Relaxed structures from a DFT study of Sb on Be's site in BeO (P63mc)

They can include metastable forms and reference structures, such as a clean host or a free molecule. Learned potentials proposed many of the starting structures, and made any amorphous part.

A periodic cell (Be111O112Sb, charge +3), relaxed in r2SCAN:
224
Lattice="-1.3454 11.6517 -4.3705 -9.4179 6.991 4.3705 9.4179 -2.3303 8.741" pbc="T T T"
O -1.345 8.547 -2.722
O -2.699 10.864 -2.713
O 0.007 10.864 -2.713
O -4.049 13.203 -2.712
Be -1.346 10.076 -2.155
Be -2.794 12.368 -2.11
O -0.001 3.403 -0.548
O -1.37 5.497 -0.534
O -2.697 7.787 -0.535
O 0.002 7.786 -0.533
O -4.04 10.101 -0.531
O -1.346 10.103 -0.53
O 1.347 10.101 -0.531
O -5.38 12.423 -0.53
O -2.695 12.425 -0.527
O -6.713 14.743 -0.536
Sb -0.001 1.556 -0.216
Be -2.716 6.26 0.006
Be 0.001 6.26 0.009
Be -4.034 8.551 0.001
Be -1.345 8.551 0.008
Be 1.351 8.552 0.007
Be -5.375 10.877 0.004
Be -2.691 10.863 0.021
Be 0.001 10.862 0.021
Be 2.688 10.876 0.003
Be -6.72 13.203 0.001
Be -4.046 13.207 0.02
Be -1.345 13.2 0.02
Be -8.046 15.49 0.004
Be -5.378 15.53 0.005
Be -1.462 4.038 0.052
Be -9.342 17.687 0.05
O -4.033 3.882 1.649
O -6.706 8.549 1.633
O -4.026 8.549 1.649
O -8.057 10.891 1.634
O 2.68 10.878 1.648
O -6.718 13.211 1.65
O -1.347 13.204 1.648
O 0 1.553 1.708
O -1.351 3.896 1.661
O 1.351 3.895 1.662
O -5.379 6.212 1.653
O -2.691 6.222 1.656
O 0.001 6.221 1.657
O 2.694 6.219 1.657
O -1.341 8.549 1.653
O 1.346 8.548 1.655
O 4.037 8.546 1.654
O -5.383 10.874 1.657
O -2.693 10.875 1.654
O -0.005 10.877 1.652
O -9.417 13.208 1.654
O -4.037 13.203 1.655
O -8.066 15.529 1.653
O -5.377 15.536 1.65
Be -2.71 3.116 2.215
Be 2.712 3.115 2.215
Be -4.029 5.438 2.189
Be 4.035 5.432 2.188
Be -1.35 5.478 2.208
Be 1.352 5.477 2.208
Be -5.333 7.76 2.176
Be -2.679 7.779 2.188
Be 0.001 7.782 2.191
Be 2.684 7.773 2.188
Be -6.708 10.109 2.169
Be -4.029 10.1 2.189
Be -1.346 10.101 2.191
Be 1.332 10.1 2.187
Be 3.989 10.091 2.175
Be -5.377 12.432 2.188
Be -2.691 12.425 2.19
Be -0.001 12.425 2.19
Be -8.055 12.474 2.177
Be -9.413 14.765 2.191
Be -6.715 14.762 2.189
Be -4.043 14.751 2.186
Be -8.042 17.063 2.206
Be 1.449 0.715 2.261
Be 0 3.223 2.259
O 1.35 0.773 3.843
O 4.039 0.777 3.841
O -2.686 3.103 3.841
O 0.001 3.108 3.843
O 2.688 3.1 3.842
O 5.38 3.105 3.838
O -6.688 5.385 3.834
O -4.02 5.429 3.836
O -1.339 5.438 3.85
O 4.025 5.418 3.836
O -7.816 7.618 3.819
O 5.345 7.716 3.833
O -5.318 7.76 3.834
O -2.672 7.768 3.837
O 0.002 7.763 3.847
O 2.679 7.761 3.838
O 6.474 9.952 3.82
O -6.754 10.083 3.845
O -4.036 10.099 3.84
O -1.351 10.099 3.837
O 1.325 10.098 3.836
O 3.974 10.091 3.834
O -5.381 12.428 3.84
O -2.69 12.428 3.837
O -0.003 12.428 3.836
O -8.047 12.488 3.837
O -6.715 14.777 3.839
O -4.035 14.757 3.834
O 1.341 5.436 3.85
Be -2.69 15.503 4.341
Be 2.702 1.554 4.391
Be 5.377 1.56 4.371
Be -1.354 3.885 4.383
Be 1.357 3.883 4.384
Be 4.037 3.875 4.376
Be -5.344 6.192 4.376
Be -2.687 6.219 4.368
Be 0.001 6.219 4.373
Be 2.693 6.211 4.368
Be 5.359 6.169 4.372
Be 6.654 8.367 4.42
Be -3.985 8.549 4.374
Be 1.34 8.548 4.365
Be 4.002 8.524 4.374
Be -6.536 8.567 4.421
Be -1.339 8.552 4.365
Be -5.347 10.893 4.379
Be -2.685 10.878 4.372
Be -0.013 10.875 4.37
Be 2.638 10.875 4.373
Be 5.191 10.899 4.421
Be -7.957 11.029 4.423
Be -6.698 13.249 4.377
Be -4.03 13.201 4.367
Be -1.345 13.192 4.368
Be 1.338 13.198 4.367
Be -5.377 15.543 4.367
O 6.707 -0.77 6.004
O 2.691 1.55 6.024
O 5.382 1.553 6.027
O -1.347 3.879 6.022
O 1.349 3.878 6.023
O 4.035 3.878 6.023
O 6.72 3.892 6.018
O -5.376 6.212 6.022
O -2.69 6.214 6.021
O 2.694 6.21 6.021
O 5.376 6.208 6.021
O -6.714 8.541 6.029
O -4.027 8.544 6.023
O 1.346 8.548 6.021
O 4.033 8.541 6.02
O -1.344 8.55 6.021
O -5.385 10.869 6.019
O -2.693 10.876 6.022
O -0.004 10.876 6.022
O 2.684 10.872 6.022
O -4.04 13.194 6.018
O -1.346 13.204 6.026
O 1.349 13.193 6.017
O -2.695 15.514 6.003
O 0.002 6.213 6.065
Be 6.708 0.789 6.539
Be 0 3.096 6.549
Be 8.057 3.153 6.547
Be -1.377 5.418 6.514
Be 1.379 5.416 6.515
Be -2.686 7.772 6.548
Be 0 7.808 6.511
Be 2.688 7.766 6.546
Be -1.348 10.109 6.55
Be -4.066 14.722 6.544
Be -1.345 14.734 6.537
Be 4.029 0.775 6.557
Be 2.699 3.096 6.556
Be 5.377 3.112 6.556
Be -4.033 5.43 6.555
Be 4.04 5.426 6.555
Be 6.721 5.441 6.559
Be 5.351 7.741 6.575
Be -5.342 7.754 6.576
Be -4.028 10.098 6.56
Be 1.337 10.106 6.553
Be 3.998 10.083 6.575
Be -2.693 12.421 6.553
Be 0.002 12.42 6.553
Be 2.69 12.419 6.558
O 4.035 0.776 8.209
O 6.751 0.764 8.216
O 0 3.1 8.198
O 2.691 3.104 8.205
O 5.381 3.109 8.211
O -4.034 5.442 8.204
O -1.346 5.437 8.216
O 1.347 5.435 8.216
O 4.037 5.436 8.206
O -2.692 7.772 8.2
O 0.001 7.77 8.216
O 2.694 7.769 8.2
O -1.346 10.1 8.204
O 1.347 10.099 8.205
O -2.691 12.427 8.208
O 0.002 12.426 8.21
O -1.344 14.785 8.214
Be 0.001 6.214 8.323
Be 5.346 1.573 8.748
Be 1.346 3.849 8.712
Be 4.033 3.884 8.737
Be -2.716 6.232 8.713
Be 2.719 6.228 8.713
Be -1.371 8.563 8.713
Be 1.372 8.562 8.713
Be -2.696 10.873 8.737
Be 0 10.872 8.736
Be -1.344 13.164 8.747
O 1.353 3.862 10.373
O -1.36 8.561 10.375
Be -1.47 5.365 10.79
Be 1.472 5.364 10.79
O 0.001 6.214 10.813
Be 0 7.913 10.791
Be 2.722 3.069 10.916

A periodic cell (Be111O112Sb, charge +1), relaxed in r2SCAN:
224
Lattice="-1.3454 11.6517 -4.3705 -9.4179 6.991 4.3705 9.4179 -2.3303 8.741" pbc="T T T"
O -1.344 8.557 -2.721
O -2.695 10.887 -2.719
O 0.008 10.886 -2.719
O -4.028 13.194 -2.717
Be -1.344 10.102 -2.174
Be -2.749 12.394 -2.037
O -0.001 3.485 -0.684
O -1.38 5.521 -0.535
O -2.696 7.793 -0.535
O 0.002 7.793 -0.533
O -4.038 10.096 -0.531
O -1.345 10.111 -0.525
O 1.35 10.097 -0.531
O -5.383 12.426 -0.531
O -6.708 14.739 -0.535
O -2.735 12.402 -0.436
Sb 0.013 1.56 0.009
Be -1.399 4.016 -0.003
Be -2.713 6.257 0.005
Be 0.002 6.257 0.001
Be -4.037 8.55 0
Be -1.346 8.556 0.004
Be 1.354 8.551 0.005
Be -5.376 10.877 0.001
Be -2.699 10.856 0.045
Be 0.01 10.855 0.044
Be -6.721 13.2 -0.001
Be -4.056 13.206 0.045
Be -1.344 13.203 0.028
Be -8.046 15.493 0.006
Be -5.372 15.528 0.003
Be -9.329 17.751 -0.005
O -4.02 8.548 1.649
O -6.685 8.558 1.609
O -8.041 10.903 1.61
O 2.677 10.878 1.649
O -6.716 13.216 1.649
O -4.024 3.878 1.652
O -1.331 3.885 1.654
O 1.334 3.882 1.655
O -5.373 6.21 1.655
O -2.689 6.22 1.657
O 0.003 6.22 1.654
O 2.696 6.217 1.659
O -1.339 8.547 1.654
O 1.349 8.546 1.656
O 4.036 8.546 1.655
O -5.372 10.88 1.654
O -2.689 10.864 1.679
O -0.003 10.864 1.677
O -9.417 13.212 1.652
O -4.043 13.211 1.678
O -1.345 13.203 1.672
O -8.066 15.531 1.657
O -5.377 15.539 1.651
O -0.003 1.553 2.106
Be -2.686 3.105 2.197
Be 2.69 3.103 2.198
Be -4.024 5.434 2.19
Be 4.033 5.428 2.19
Be -1.343 5.458 2.198
Be 1.349 5.456 2.197
Be -5.343 7.765 2.175
Be -2.678 7.774 2.191
Be 0.003 7.775 2.191
Be 2.688 7.769 2.192
Be -6.713 10.105 2.16
Be -4.032 10.097 2.198
Be -1.345 10.093 2.207
Be 1.339 10.096 2.198
Be 4.005 10.098 2.176
Be -5.381 12.431 2.197
Be -2.691 12.426 2.198
Be 0.002 12.426 2.197
Be -8.056 12.462 2.175
Be -9.416 14.768 2.188
Be -6.715 14.765 2.19
Be -4.041 14.761 2.2
Be -8.054 17.079 2.194
Be 1.405 0.741 2.334
Be 0.001 3.175 2.335
O -7.738 7.573 3.681
O 6.415 9.918 3.693
O 4.044 0.778 3.84
O -2.678 3.1 3.846
O 2.684 3.098 3.847
O 5.381 3.107 3.837
O -6.672 5.362 3.834
O -4.012 5.426 3.838
O -1.34 5.441 3.846
O 1.348 5.438 3.844
O 4.024 5.414 3.839
O 5.336 7.696 3.833
O -5.289 7.759 3.834
O -2.664 7.769 3.842
O 0.004 7.767 3.842
O 2.678 7.759 3.841
O -6.739 10.09 3.831
O -4.036 10.1 3.845
O -1.349 10.097 3.85
O 1.325 10.096 3.845
O 3.955 10.092 3.834
O -5.38 12.427 3.844
O -2.69 12.427 3.845
O 0.002 12.427 3.844
O -8.034 12.509 3.835
O -6.712 14.78 3.84
O -4.04 14.757 3.84
O 1.391 0.75 3.934
O 0.002 3.157 3.937
Be -2.689 15.516 4.347
Be 4.036 -0.775 4.371
Be 2.714 1.553 4.414
Be 5.384 1.559 4.369
Be -1.355 3.902 4.415
Be 1.36 3.9 4.415
Be 4.033 3.873 4.375
Be -5.344 6.193 4.369
Be -2.678 6.218 4.374
Be 0.005 6.218 4.378
Be 2.689 6.209 4.374
Be 5.362 6.172 4.374
Be 6.648 8.433 4.367
Be -6.583 8.525 4.366
Be -3.988 8.548 4.378
Be -1.332 8.546 4.377
Be 1.339 8.543 4.375
Be 4.008 8.527 4.367
Be -5.37 10.88 4.377
Be -2.69 10.877 4.377
Be -0.01 10.875 4.377
Be 2.648 10.875 4.378
Be 5.247 10.861 4.369
Be -8.016 11.005 4.369
Be -6.701 13.245 4.379
Be -4.033 13.201 4.373
Be -1.343 13.198 4.371
Be 1.346 13.201 4.372
Be -5.376 15.546 4.372
O 6.693 -0.762 5.982
O 2.7 1.557 6.048
O 5.379 1.558 6.023
O 1.358 3.89 6.05
O 4.038 3.882 6.024
O 6.719 3.899 6.016
O -5.374 6.212 6.021
O -2.684 6.216 6.025
O 0.003 6.214 6.031
O 2.691 6.213 6.025
O 5.379 6.213 6.023
O -6.733 8.531 6.022
O -4.029 8.546 6.025
O -1.338 8.544 6.027
O 1.344 8.544 6.026
O 4.036 8.543 6.017
O -5.392 10.865 6.024
O -2.694 10.872 6.024
O -0.001 10.874 6.024
O 2.689 10.871 6.025
O -4.042 13.189 6.02
O -1.344 13.196 6.025
O 1.355 13.187 6.019
O -2.696 15.498 5.984
O -1.353 3.893 6.051
Be 6.719 0.786 6.532
Be 8.059 3.142 6.546
Be 2.69 7.767 6.548
Be -4.054 14.73 6.546
Be -1.342 14.743 6.532
Be 4.037 0.777 6.564
Be 0.002 3.105 6.559
Be 2.701 3.107 6.569
Be 5.381 3.113 6.556
Be -4.028 5.436 6.554
Be -1.342 5.444 6.568
Be 1.348 5.442 6.566
Be 4.037 5.433 6.554
Be 6.725 5.447 6.557
Be -5.361 7.76 6.564
Be -2.685 7.77 6.552
Be 0.002 7.767 6.558
Be 5.367 7.758 6.563
Be -4.035 10.097 6.559
Be -1.345 10.101 6.552
Be 1.341 10.099 6.555
Be 4.021 10.089 6.564
Be -2.692 12.421 6.555
Be 0.003 12.42 6.556
Be 2.699 12.418 6.558
O 4.038 0.776 8.212
O 6.742 0.772 8.204
O 0.002 3.098 8.199
O 2.7 3.103 8.209
O 5.382 3.11 8.21
O -4.036 5.441 8.2
O -1.339 5.443 8.227
O 1.345 5.442 8.225
O 4.043 5.433 8.2
O -2.694 7.775 8.193
O 0.003 7.766 8.221
O 2.701 7.773 8.192
O -1.345 10.106 8.199
O 1.346 10.104 8.201
O -2.689 12.427 8.207
O 0.004 12.425 8.209
O -1.343 14.772 8.202
Be 5.372 1.561 8.744
Be 1.35 3.862 8.716
Be 4.037 3.883 8.742
Be -2.706 6.228 8.715
Be 0.004 6.217 8.738
Be 2.712 6.224 8.713
Be -1.359 8.559 8.712
Be 1.365 8.557 8.713
Be -2.692 10.876 8.737
Be 0 10.874 8.737
Be -1.342 13.191 8.741
O -1.373 8.574 10.35
O 1.357 3.842 10.351
O 0.004 6.215 10.476
Be -1.44 5.382 10.815
Be 1.45 5.378 10.811
Be 0.001 7.884 10.813
Be 2.715 3.075 10.915

A periodic cell (Be111O112Sb, charge -1), relaxed in r2SCAN:
224
Lattice="-1.3454 11.6517 -4.3705 -9.4179 6.991 4.3705 9.4179 -2.3303 8.741" pbc="T T T"
O -1.346 8.537 -2.716
O -4.021 13.19 -2.719
O -2.726 10.836 -2.643
O 0.036 10.833 -2.641
Be -1.346 10.088 -2.155
Be -2.747 12.364 -2.014
O 0 3.696 -0.807
O -1.417 5.558 -0.522
O -2.709 7.803 -0.529
O 0.003 7.795 -0.527
O -4.057 10.088 -0.512
O -1.347 10.103 -0.497
O 1.363 10.085 -0.509
O -5.39 12.431 -0.533
O -6.713 14.746 -0.534
O -2.761 12.388 -0.406
Be -1.327 3.97 -0.046
Be 0.001 6.239 -0.011
Be -2.724 6.26 0.011
Be -1.348 8.55 0.01
Be 1.36 8.543 0.01
Be -4.046 8.55 0.006
Be -5.383 10.881 0.002
Be -6.729 13.204 0.002
Be -4.064 13.209 0.047
Be -8.062 15.515 0.007
Be -9.467 17.862 0.015
Sb 0.004 1.301 0.145
Be -2.709 10.846 0.054
Be 0.017 10.844 0.054
O -6.67 8.579 1.573
O -8.016 10.903 1.571
O -6.715 13.215 1.649
O -5.378 15.54 1.649
O -4.028 3.882 1.651
O -1.336 3.893 1.654
O 1.335 3.891 1.654
O -5.385 6.216 1.66
O -2.702 6.225 1.666
O 0.003 6.22 1.653
O 2.706 6.225 1.668
O -4.021 8.549 1.655
O -1.339 8.541 1.662
O 1.352 8.542 1.663
O 4.043 8.555 1.662
O -5.363 10.891 1.652
O -2.687 10.861 1.689
O -0.003 10.858 1.689
O 2.672 10.883 1.651
O -9.419 13.202 1.656
O -4.045 13.22 1.681
O -1.346 13.205 1.663
O -8.062 15.515 1.663
O -0.001 1.533 2.226
Be -2.672 3.105 2.18
Be 2.67 3.101 2.18
Be -4.036 5.437 2.193
Be -1.347 5.445 2.182
Be 1.351 5.443 2.182
Be 4.037 5.433 2.191
Be -5.358 7.773 2.184
Be -2.683 7.771 2.195
Be 0.006 7.765 2.189
Be 2.7 7.772 2.198
Be -6.718 10.114 2.155
Be -4.035 10.1 2.2
Be -1.346 10.089 2.209
Be 1.342 10.094 2.201
Be 4.014 10.111 2.184
Be -8.065 12.437 2.2
Be -5.382 12.437 2.2
Be -2.691 12.431 2.19
Be -0.002 12.429 2.191
Be -9.417 14.756 2.191
Be -6.717 14.757 2.192
Be -4.042 14.768 2.2
Be -8.053 17.06 2.205
Be -0.001 3.147 2.281
Be 1.4 0.71 2.356
O -7.638 7.621 3.607
O 6.295 9.955 3.611
O 4.044 0.777 3.837
O -2.681 3.102 3.844
O 2.68 3.097 3.844
O 5.373 3.104 3.833
O -4.023 5.429 3.84
O -1.345 5.449 3.841
O 1.351 5.446 3.84
O 4.027 5.417 3.839
O 5.358 7.707 3.848
O -5.264 7.77 3.838
O -2.658 7.773 3.843
O 0.007 7.768 3.84
O 2.686 7.764 3.843
O -6.716 10.115 3.815
O -4.032 10.105 3.845
O 1.317 10.098 3.846
O 3.922 10.107 3.837
O -5.367 12.44 3.847
O -2.689 12.431 3.839
O 0.001 12.429 3.839
O -8 12.548 3.849
O -6.699 14.79 3.845
O -4.037 14.765 3.839
O 0 3.178 3.937
O -6.701 5.375 3.851
O -1.35 10.098 3.852
O 1.412 0.734 3.964
Be -6.601 8.553 4.331
Be 5.257 10.889 4.333
Be -8.091 10.959 4.325
Be 4.038 -0.776 4.375
Be -0.001 1.556 4.356
Be 2.717 1.553 4.417
Be 5.38 1.558 4.364
Be -4.03 3.879 4.369
Be -1.353 3.906 4.404
Be 1.354 3.904 4.403
Be 4.028 3.875 4.369
Be -5.379 6.201 4.366
Be -2.685 6.218 4.368
Be 0.004 6.216 4.37
Be 2.693 6.213 4.369
Be 5.375 6.194 4.373
Be -1.329 8.545 4.375
Be 1.346 8.544 4.372
Be 4.039 8.538 4.364
Be 6.775 8.541 4.384
Be -3.987 8.552 4.377
Be -5.384 10.887 4.369
Be -2.694 10.88 4.374
Be -0.012 10.878 4.375
Be 2.642 10.883 4.38
Be -6.693 13.249 4.386
Be -4.029 13.21 4.377
Be -1.344 13.199 4.364
Be -5.369 15.553 4.379
O 6.673 -0.741 5.945
O 5.362 1.566 6.015
O -1.357 3.897 6.046
O 1.356 3.894 6.045
O 4.03 3.882 6.019
O 6.713 3.893 6.017
O -5.376 6.211 6.024
O -2.688 6.218 6.018
O 0.001 6.216 6.021
O 2.69 6.215 6.02
O 5.371 6.199 6.026
O -6.743 8.526 6.021
O -4.034 8.55 6.023
O -1.34 8.546 6.02
O 1.344 8.547 6.018
O 4.034 8.546 6.018
O -5.393 10.868 6.022
O -2.697 10.869 6.02
O -0.002 10.871 6.019
O 2.685 10.879 6.027
O -4.036 13.197 6.024
O -1.345 13.177 6.002
O 1.347 13.196 6.024
O -2.689 15.506 5.972
O 2.698 1.562 6.051
Be 6.718 0.794 6.524
Be 0 3.106 6.549
Be -4.035 5.439 6.547
Be -2.692 7.774 6.543
Be 2.694 7.773 6.539
Be -1.345 14.731 6.525
Be 4.034 0.782 6.569
Be 2.696 3.111 6.569
Be 5.377 3.115 6.556
Be 8.063 3.116 6.569
Be -1.344 5.447 6.563
Be 1.346 5.445 6.562
Be 4.035 5.43 6.55
Be 6.722 5.44 6.559
Be 5.362 7.743 6.572
Be -5.377 7.762 6.553
Be 0.002 7.768 6.554
Be -4.043 10.099 6.555
Be -1.348 10.102 6.55
Be 1.343 10.103 6.555
Be 4.03 10.095 6.555
Be -2.693 12.42 6.556
Be 0.002 12.42 6.559
Be 2.695 12.429 6.56
Be -4.03 14.751 6.575
O -1.346 14.651 8.149
O 4.027 0.786 8.215
O 6.716 0.798 8.185
O 0.001 3.101 8.19
O 2.693 3.108 8.207
O 5.363 3.121 8.211
O -4.037 5.443 8.192
O -1.343 5.448 8.211
O 1.344 5.446 8.21
O 4.038 5.431 8.194
O -2.701 7.779 8.172
O 0 7.77 8.199
O 2.702 7.777 8.172
O -1.348 10.104 8.189
O 1.345 10.104 8.192
O -2.699 12.401 8.204
O 0.009 12.4 8.209
Be 2.688 1.559 8.748
Be 5.381 1.569 8.738
Be -1.341 3.874 8.721
Be 1.344 3.873 8.72
Be 4.026 3.887 8.748
Be -2.709 6.236 8.703
Be 2.711 6.231 8.702
Be -1.363 8.557 8.707
Be 1.365 8.555 8.708
Be -2.697 10.867 8.741
Be 0.001 10.863 8.744
Be -1.345 13.165 8.732
Be 0.001 6.226 8.753
O 1.346 3.852 10.342
O -1.402 8.573 10.311
O 0.001 6.222 10.429
Be -1.437 5.421 10.815
Be 1.44 5.419 10.813
Be 2.686 3.097 10.948
Be 0 7.893 10.859

A periodic cell (Be111O112Sb, charge -3), relaxed in r2SCAN:
224
Lattice="-1.3454 11.6517 -4.3705 -9.4179 6.991 4.3705 9.4179 -2.3303 8.741" pbc="T T T"
O -1.344 8.529 -2.718
O 0.126 10.696 -2.684
O -4.161 13.192 -2.735
O -2.747 10.817 -2.642
Be -1.333 10.106 -2.18
Be -2.896 12.391 -2.043
O -0.015 3.693 -0.834
O -1.41 5.568 -0.528
O -2.707 7.804 -0.529
O 0.013 7.799 -0.53
O -4.084 10.048 -0.511
O -1.346 10.095 -0.515
O 1.382 10.087 -0.513
O -5.432 12.42 -0.527
O -6.705 14.736 -0.534
O -2.872 12.278 -0.363
Be -1.325 3.937 -0.043
Be 0.015 6.227 -0.007
Be -2.714 6.261 0.008
Be -4.058 8.534 0.011
Be 1.367 8.548 0.011
Be -1.337 8.553 -0.001
Be -5.39 10.873 0.004
Be 0.003 10.883 -0.015
Be -6.74 13.194 0.014
Be -8.044 15.506 0.007
Be -9.387 17.839 -0.002
Be -2.731 10.806 0.057
Be -4.082 13.184 0.054
Sb 0.16 1.476 0.569
O -1.385 4.016 1.638
O -6.686 8.57 1.59
O -8.013 10.893 1.571
O -0.002 10.881 1.643
O -1.352 13.21 1.642
O -5.368 15.527 1.649
O -4.039 3.89 1.652
O 1.373 3.976 1.734
O -5.386 6.214 1.653
O -2.717 6.266 1.662
O 0.01 6.257 1.663
O 2.727 6.26 1.676
O -4.036 8.551 1.66
O -1.336 8.554 1.658
O 1.36 8.561 1.661
O 4.059 8.568 1.661
O -2.691 10.838 1.701
O -5.364 10.884 1.655
O 2.685 10.887 1.651
O -9.416 13.197 1.656
O -6.717 13.195 1.661
O -4.057 13.218 1.691
O -8.027 15.47 1.661
Be 1.589 0.639 2.12
Be -2.674 12.438 2.15
Be -0.028 12.449 2.146
Be -2.647 3.092 2.18
Be 2.694 3.102 2.193
Be -4.033 5.439 2.184
Be 4.051 5.448 2.194
Be -1.364 5.508 2.177
Be 1.378 5.495 2.204
Be -5.379 7.771 2.199
Be -2.694 7.795 2.191
Be 0.013 7.788 2.186
Be 2.72 7.798 2.2
Be -6.724 10.104 2.172
Be -4.042 10.098 2.207
Be -1.34 10.104 2.191
Be 1.345 10.118 2.18
Be 4.053 10.119 2.21
Be -8.074 12.407 2.237
Be -5.383 12.427 2.209
Be -6.7 14.729 2.201
Be -9.408 14.75 2.19
Be -4.034 14.761 2.201
Be -7.994 17.005 2.208
Be -0.061 3.318 2.333
O -0.542 1.877 2.514
O 6.225 9.833 3.534
O -7.714 7.562 3.609
O 1.389 0.756 3.788
O 5.39 3.107 3.833
O -6.666 5.358 3.836
O -4.007 5.429 3.834
O 4.032 5.417 3.845
O -1.351 5.498 3.844
O -5.283 7.76 3.838
O -2.661 7.792 3.839
O 0.009 7.793 3.838
O 2.689 7.789 3.844
O -6.701 10.108 3.816
O -1.345 10.109 3.842
O 1.308 10.114 3.831
O 3.905 10.117 3.84
O -2.686 12.434 3.834
O -0.001 12.435 3.825
O -4.034 14.761 3.836
O 4.074 0.768 3.854
O -2.669 3.102 3.855
O 2.703 3.113 3.855
O 1.381 5.513 3.863
O 5.335 7.673 3.86
O -4.031 10.108 3.852
O -5.365 12.438 3.854
O -8.005 12.536 3.868
O -6.688 14.787 3.851
Be -0.071 1.598 4.024
O 0.047 3.35 4.013
Be 5.363 10.851 4.324
Be 4.056 -0.777 4.383
Be 2.688 1.553 4.356
Be 5.394 1.558 4.375
Be -4.015 3.873 4.365
Be -1.345 3.945 4.422
Be 4.041 3.876 4.37
Be 1.396 3.962 4.427
Be -5.358 6.203 4.365
Be -2.682 6.237 4.367
Be 0.013 6.238 4.372
Be 2.714 6.246 4.377
Be 5.378 6.194 4.38
Be -6.692 8.538 4.372
Be -4.004 8.555 4.376
Be -1.327 8.562 4.369
Be 1.351 8.565 4.365
Be 4.053 8.557 4.36
Be 6.768 8.646 4.394
Be -8.138 10.796 4.402
Be -5.392 10.883 4.378
Be -2.693 10.891 4.365
Be -0.012 10.893 4.362
Be 2.646 10.891 4.371
Be -6.702 13.235 4.394
Be -4.025 13.211 4.379
Be -1.343 13.212 4.35
Be -5.355 15.552 4.387
O -2.666 15.488 5.938
O 2.687 1.557 6.012
O 5.367 1.573 6.018
O 4.041 3.879 6.021
O 6.721 3.892 6.017
O -5.327 6.189 6.025
O -2.672 6.226 6.018
O 0.011 6.225 6.024
O 2.702 6.224 6.029
O 5.369 6.183 6.032
O 4.019 8.54 6.024
O -3.962 8.554 6.02
O -1.318 8.559 6.015
O 1.345 8.555 6.016
O -5.366 10.89 6.028
O -2.686 10.886 6.017
O -0.01 10.887 6.013
O 2.64 10.884 6.023
O -4.024 13.207 6.025
O -1.337 13.192 6.008
O 1.348 13.2 6.016
O -1.363 3.91 6.058
O 1.388 3.915 6.067
O -6.507 8.533 6.059
Be 6.729 0.789 6.528
Be 0.009 3.093 6.506
Be -4.007 5.423 6.549
Be -2.655 7.78 6.543
Be 2.695 7.775 6.545
Be -1.345 10.116 6.547
Be 3.975 10.098 6.547
Be -1.341 14.76 6.533
Be 4.031 0.785 6.551
Be 2.703 3.104 6.558
Be 5.387 3.114 6.559
Be 8.076 3.105 6.579
Be 4.038 5.423 6.556
Be 6.728 5.44 6.559
Be -1.333 5.45 6.566
Be 1.357 5.452 6.571
Be 5.356 7.731 6.571
Be -5.269 7.75 6.575
Be 0.012 7.775 6.553
Be -4.027 10.106 6.551
Be 1.324 10.111 6.553
Be -2.685 12.44 6.557
Be 0.002 12.436 6.557
Be 2.696 12.43 6.556
Be -4.006 14.781 6.6
O 4.023 0.794 8.204
O 6.716 0.798 8.175
O 0.008 3.102 8.168
O 2.698 3.101 8.199
O 5.372 3.12 8.21
O -4.02 5.438 8.191
O 1.346 5.449 8.209
O 4.028 5.419 8.2
O -1.336 5.452 8.2
O -2.686 7.783 8.166
O 0.003 7.776 8.192
O 2.69 7.77 8.178
O -1.345 10.112 8.185
O 1.33 10.108 8.192
O -2.684 12.415 8.207
O 0.009 12.419 8.21
O -1.332 14.736 8.18
Be 2.686 1.557 8.737
Be 5.393 1.555 8.738
Be -1.33 3.871 8.71
Be 1.342 3.871 8.71
Be 4.029 3.878 8.746
Be -2.694 6.237 8.71
Be 2.701 6.225 8.723
Be -1.357 8.56 8.709
Be 1.361 8.555 8.717
Be -2.686 10.878 8.745
Be -1.344 13.213 8.739
Be 0.001 6.226 8.762
Be -0.004 10.873 8.751
O 1.35 3.843 10.324
O -2.736 6.269 10.302
O -1.401 8.577 10.3
O 0 6.226 10.401
Be 2.689 3.102 10.935
Be -1.412 5.414 10.859
Be 1.39 5.416 10.855
Be -0.006 7.853 10.863
